BaSrCa2S8 (P2)

BaSrCa2S8 was modelled from SrO2 (C2/c) by replacing 50% of the Sr by Ca in an ordered pattern, then replacing O by S, then replacing 50% of the Sr by Ba in an ordered pattern.

We optimised the atoms and lattice with plane-wave HSE06 in our DFT code, keeping the symmetry. For comparison we relaxed it with r2SCAN (our DFT code) and the machine-learned potential MACE-MPA-0.

Computing times, on virtual CPUs of a shared AMD EPYC server
Method | k-points | One run
HSE06 (our DFT code) | 6×4×4 | 2.7 min on 4 CPUs
r2SCAN (our DFT code) | 6×4×4 | 2.2 min on 1 CPU
r2SCAN+rVV10 (our DFT code) | 6×4×4 | 86 s on 2 CPUs
DD-r2SCANH (VASP) | 3×2×2 | not given
MACE-MPA-0 | n/a | under 1 s on 1 CPU
One run is the wall time to compute the 12-atom cell from scratch, at fixed geometry with those k-points, plus any analysis of its bands, orbitals and charges, which differs between methods. One run of DD-r2SCANH (VASP) leaves out the run for its permittivity.

The formation energy's elemental references include the S8 molecule.

data_BaSrCa2S8
_symmetry_space_group_name_H-M 'P2'
_symmetry_Int_Tables_number 3
_cell_length_a 8.673
_cell_length_b 4.579
_cell_length_c 8.843
_cell_angle_alpha 90
_cell_angle_beta 118.21
_cell_angle_gamma 90
loop_
_atom_site_label
_atom_site_fract_x
_atom_site_fract_y
_atom_site_fract_z
S1 0.3879 0.1341 0.2241
S2 0.092 0.6237 0.2368
S3 0.1116 0.8721 0.7606
S4 0.601 0.371 0.2343
Ba1 0.5 0.6411 0.5
Ca1 0 0.1303 0
Sr1 0 0.3663 0.5
Ca2 0.5 0.8604 0

At 0 K, HSE06 finds no imaginary vibration at the zone centre. Its HSE06 energy of mixing from SrCaS4 and BaCaS4 in the P2/c structure is +4 meV/atom.

Band gap (eV): HSE06 gives 2.73, r2SCAN gives 2.02
Formation energy (eV/atom): HSE06 gives −1.474, r2SCAN gives −1.582, MACE-MPA-0 gives −1.329
Volume per atom (Å³): HSE06 gives 25.79, r2SCAN gives 25.73, MACE-MPA-0 gives 25.99
Bulk modulus (GPa): MACE-MPA-0 gives 41
Harmonic-mean electron mass (m_e): r2SCAN gives 0.722
Harmonic-mean hole mass (m_e): r2SCAN gives 0.68

In HSE06 the gap is indirect.